Computed properties of Ni4Cu3 (R3)

This crystal was modelled from Pt4Cu3 (R3) by replacing Pt by Ni.

Method
Our DFT code relaxed the cell in r2SCAN, with our DFT code's soft PAW datasets, plane waves to 500 eV, Gaussian smearing of 0.1 eV. That geometry also served for PBEsol+SOC (VASP). A copy was also relaxed with PBEsol (our DFT code) and the machine-learned potential SevenNet-0.

Computing times, on virtual CPUs of a shared AMD EPYC server
Method | k-points | One run
r2SCAN (our DFT code) | 8×8×8 | 2.8 min on 1 CPU
PBEsol (our DFT code) | 8×8×8 | 1.7 min on 1 CPU
PBEsol+SOC (VASP) | 8×8×8 | not given
rMS-RPBEl (VASP) | 8×8×8 | not given
r2SCAN (our DFT code, second run) | 8×8×8 | 98 s on 1 CPU
SevenNet-0 | n/a | under 1 s on 1 CPU
PBEsol+DMFT (w2dynamics) | 8×8×8 | not given
One run is the wall time to compute the 7-atom cell from scratch, at fixed geometry with those k-points, plus any analysis of its bands, orbitals and charges, which differs between methods. DMFT's k-points and times are for primitive cells, which can have fewer atoms, and one run covers its bands and all the iterations of its loop.

r2SCAN tends to overstate a metal's moments. The density of states is a broadened average over interpolated bands, and can be 20% or more from the value at the Fermi level itself. The spins were started parallel, and another order may lie lower.

Structure
The crystal is trigonal (R3). Its primitive cell in POSCAR format:
Ni4Cu3
1.0
3.2853 1.8968 2.0319
-3.2853 1.8968 2.0319
0 -3.7936 2.0319
Cu Ni
3 4
Direct
0.1371 0.2785 0.5651
0.5651 0.1371 0.2785
0.2785 0.5651 0.1371
0.986 0.986 0.986
0.7103 0.4263 0.8529
0.8529 0.7103 0.4263
0.4263 0.8529 0.7103

Stability
At 0 K, r2SCAN finds no imaginary vibration at the zone centre. In r2SCAN it is unstable against its elements.

Properties
Property | r2SCAN | PBEsol | PBEsol+SOC | SevenNet-0
Formation energy (eV/atom) | 0.049 | 0.027 | n/a | 0.014
Spin moment per atom (μB) | 0.29 | 0.19 | 0.18 | n/a
Volume per atom (Å³) | 10.85 | 10.72 | n/a | 11.18
Bulk modulus (GPa) | n/a | 203 | n/a | 186
Density of states at E_F (states/eV per atom) | 0.83 | 1.13 | 1.13 | n/a
Shear modulus (GPa) | n/a | 83 | n/a | 58

It has no band gap in r2SCAN, and the states at the Fermi level are mainly Ni d. Dynamical mean-field theory (PBEsol+DMFT in w2dynamics; U = 8.5 eV and J = 0.93 eV on Ni d) describes the paramagnet at 600 K. Such results depend on U and J. The paramagnet is a Fermi liquid. It has a mass enhancement of 2.1 and no large unscreened d moment.